Relaxed structures: CdZnTe2

In CdZnTe2, a fraction x of the Cd atoms was replaced by Hg. Every composition used one cell of 12 atoms with 3 of these sites, and the atoms and the lattice relaxed.

CdZnTe2 (P3m1), relaxed in PBEsol (VASP):
{"group": "P3m1", "cell": {"a": 4.421, "c": 7.325}, "sites": [["Cd", "1a", 0, 0, 0.5058], ["Te", "1a", 0, 0, 0.8881], ["Te", "1c", "2/3", "1/3", 0.3577], ["Zn", "1c", "2/3", "1/3", 0.9983]]}

CdZnTe2 (P3m1), relaxed in B1WC (VASP):
{"group": "P3m1", "cell": {"a": 4.41, "c": 7.307}, "sites": [["Cd", "1b", "1/3", "2/3", 0.4943], ["Te", "1a", 0, 0, 0.6419], ["Te", "1b", "1/3", "2/3", 0.1122], ["Zn", "1a", 0, 0, 0.0017]]}

CdZnTe2 (P3m1), relaxed in LDA (SIESTA):
{"group": "P3m1", "cell": {"a": 4.401, "c": 7.265}, "sites": [["Cd", "1a", 0, 0, 0.5054], ["Te", "1a", 0, 0, 0.8877], ["Te", "1c", "2/3", "1/3", 0.3594], ["Zn", "1c", "2/3", "1/3", 0.9974]]}

Cd2HgZn3Te6 (P31m), relaxed in r2SCAN (GPAW):
{"group": "P31m", "cell": {"a": 7.709, "c": 7.381}, "sites": [["Cd", "2b", "1/3", "2/3", 0.495], ["Hg", "1a", 0, 0, 0.4902], ["Te", "1a", 0, 0, 0.1091], ["Te", "2b", "1/3", "2/3", 0.113], ["Te", "3c", 0, 0.3344, 0.6434], ["Zn", "3c", 0, 0.3342, 0.0015]]}

Cd2HgZn3Te6 (P31m), relaxed in B1WC (VASP):
{"group": "P31m", "cell": {"a": 7.642, "c": 7.305}, "sites": [["Cd", "2b", "1/3", "2/3", 0.5053], ["Hg", "1a", 0, 0, 0.5084], ["Te", "1a", 0, 0, 0.8891], ["Te", "2b", "1/3", "2/3", 0.8873], ["Te", "3c", 0, 0.3337, 0.3578], ["Zn", "3c", 0, 0.3337, 0.998]]}

Cd2HgZn3Te6 (P31m), relaxed in HSE06 (VASP):
{"group": "P31m", "cell": {"a": 7.753, "c": 7.402}, "sites": [["Cd", "2b", "1/3", "2/3", 0.4956], ["Hg", "1a", 0, 0, 0.4924], ["Te", "1a", 0, 0, 0.1118], ["Te", "2b", "1/3", "2/3", 0.113], ["Te", "3c", 0, 0.3333, 0.6413], ["Zn", "3c", 0, 0.3337, 0.0014]]}

Cd2HgZn3Te6 (P31m), relaxed in LDA (SIESTA):
{"group": "P31m", "cell": {"a": 7.632, "c": 7.27}, "sites": [["Cd", "2b", "1/3", "2/3", 0.5051], ["Hg", "1a", 0, 0, 0.5074], ["Te", "1a", 0, 0, 0.8893], ["Te", "2b", "1/3", "2/3", 0.8872], ["Te", "3c", 0, 0.3345, 0.3589], ["Zn", "3c", 0, 0.3344, 0.9973]]}

CdHg2Zn3Te6 (P31m), relaxed in HSE06 (VASP):
{"group": "P31m", "cell": {"a": 7.758, "c": 7.398}, "sites": [["Cd", "1a", 0, 0, 0.5041], ["Hg", "2b", "1/3", "2/3", 0.5067], ["Te", "1a", 0, 0, 0.8868], ["Te", "2b", "1/3", "2/3", 0.8876], ["Te", "3c", 0, 0.3333, 0.3586], ["Zn", "3c", 0, 0.3331, 0.9982]]}

HgZnTe2 (P3m1), relaxed in PBEsol (VASP):
{"group": "P3m1", "cell": {"a": 4.435, "c": 7.327}, "sites": [["Hg", "1a", 0, 0, 0.5072], ["Te", "1a", 0, 0, 0.8888], ["Te", "1c", "2/3", "1/3", 0.3569], ["Zn", "1c", "2/3", "1/3", 0.9971]]}

HgZnTe2 (P3m1), relaxed in B1WC (VASP):
{"group": "P3m1", "cell": {"a": 4.419, "c": 7.286}, "sites": [["Hg", "1a", 0, 0, 0.5068], ["Te", "1a", 0, 0, 0.8883], ["Te", "1c", "2/3", "1/3", 0.3578], ["Zn", "1c", "2/3", "1/3", 0.9971]]}

HgZnTe2 (P3m1), relaxed in HSE06 (VASP):
{"group": "P3m1", "cell": {"a": 4.48, "c": 7.357}, "sites": [["Hg", "1b", "1/3", "2/3", 0.4952], ["Te", "1a", 0, 0, 0.6404], ["Te", "1b", "1/3", "2/3", 0.1121], ["Zn", "1a", 0, 0, 0.0024]]}
